Relaxed structures: YLuTa2O8

One point defect at a time was put into YLuTa2O8: Ta vacancy (site 2 of 2); Lu interstitial; Ta interstitial. The perfect cell has 24 atoms. Its lattice was held, and the atoms relaxed.

A neutral Lu interstitial in YLuTa2O8 (C2), 24-atom cell, relaxed in r2SCAN (VASP):
25
Lattice="0.1914 -5.4555 3.8231 0.1914 5.4555 3.8231 -6.9631 0 0.0194" pbc="T T T"
O -0.123 2.183 1.555
Y -4.853 1.512 1.709
O -3.359 -0.342 1.95
Ta -1.735 1.078 1.863
O 0.043 -0.342 1.966
O -2.958 2.41 2.368
O -5.452 3.193 3.452
O -1.933 -2.291 3.626
O -5.075 -5.221 3.812
Lu 0.191 -1.705 3.823
Ta -3.29 -0.96 3.833
O -4.877 0.393 3.848
O -1.704 0.393 3.818
Lu 0.191 1.481 3.823
Lu -3.29 3.991 3.833
Ta 0.191 4.574 3.823
O -1.506 -5.221 3.854
O -4.647 -2.291 4.04
O -1.129 3.193 4.214
O -3.623 2.41 5.298
O -6.624 -0.342 5.7
O -3.221 -0.342 5.716
Ta -4.846 1.078 5.803
Y -1.728 1.512 5.957
O -6.457 2.183 6.11

A neutral Lu interstitial in YLuTa2O8 (C2), 24-atom cell, relaxed in PBEsol (VASP):
25
Lattice="0.1902 -5.4234 3.8174 0.1902 5.4234 3.8174 -6.9099 0 0.0188" pbc="T T T"
O -0.127 2.181 1.562
Y -4.82 1.508 1.71
O -3.343 -0.337 1.938
Ta -1.722 1.051 1.853
O 0.035 -0.324 1.965
O -2.929 2.392 2.369
O -5.398 3.175 3.429
O -1.916 -2.289 3.619
O -5.019 -5.194 3.814
O -1.511 -5.194 3.84
Lu 0.19 -1.692 3.817
Ta -3.265 -0.945 3.827
O -4.853 0.384 3.842
O -1.676 0.384 3.812
Lu 0.19 1.483 3.817
Lu -3.265 3.964 3.827
Ta 0.19 4.549 3.817
O -4.614 -2.289 4.035
O -1.131 3.175 4.224
O -3.601 2.392 5.285
O -6.565 -0.324 5.689
O -3.186 -0.337 5.716
Ta -4.808 1.051 5.801
Y -1.71 1.508 5.944
O -6.402 2.181 6.092

A neutral Ta interstitial in YLuTa2O8 (C2), 24-atom cell, spin-polarized, relaxed in r2SCAN (VASP):
25
Lattice="0.1914 -5.4555 3.8231 0.1914 5.4555 3.8231 -6.9631 0 0.0194" pbc="T T T"
Y -4.899 1.468 1.741
O -0.1 2.236 1.662
O 0.077 -0.42 1.879
O -3.327 -0.34 2.01
Ta -1.631 1.012 1.961
O -2.918 2.336 2.271
O -5.241 3.198 3.429
O -1.908 -2.274 3.588
O -5.024 -5.134 3.741
Lu 0.191 -1.546 3.823
Ta -3.29 -1.043 3.833
O -5.083 0.342 3.797
Ta 0.191 1.837 3.823
Lu -3.29 3.998 3.833
Ta 0.191 4.432 3.823
O -1.556 -5.134 3.924
O -1.498 0.342 3.869
O -4.673 -2.274 4.078
O -1.339 3.198 4.236
O -3.662 2.336 5.394
O -3.254 -0.34 5.656
Ta -4.949 1.012 5.704
O -6.657 -0.42 5.787
Y -1.681 1.468 5.924
O -6.48 2.236 6.003

A neutral Ta interstitial in YLuTa2O8 (C2), 24-atom cell, spin-polarized, relaxed in PBEsol (VASP):
25
Lattice="0.1902 -5.4234 3.8174 0.1902 5.4234 3.8174 -6.9099 0 0.0188" pbc="T T T"
Y -4.862 1.468 1.739
O -0.101 2.229 1.683
O 0.069 -0.414 1.884
Ta -1.631 0.992 1.95
O -3.311 -0.333 1.986
O -2.896 2.334 2.275
O -5.205 3.169 3.426
O -1.892 -2.266 3.579
O -4.994 -5.11 3.747
Lu 0.19 -1.539 3.817
Ta -3.265 -1.01 3.827
O -5.041 0.338 3.787
Ta 0.19 1.805 3.817
Lu -3.265 3.972 3.827
Ta 0.19 4.411 3.817
O -1.536 -5.11 3.907
O -1.488 0.338 3.867
O -4.637 -2.266 4.075
O -1.325 3.169 4.228
O -3.633 2.334 5.379
O -3.219 -0.333 5.667
Ta -4.899 0.992 5.704
O -6.599 -0.414 5.77
Y -1.668 1.468 5.914
O -6.428 2.229 5.97
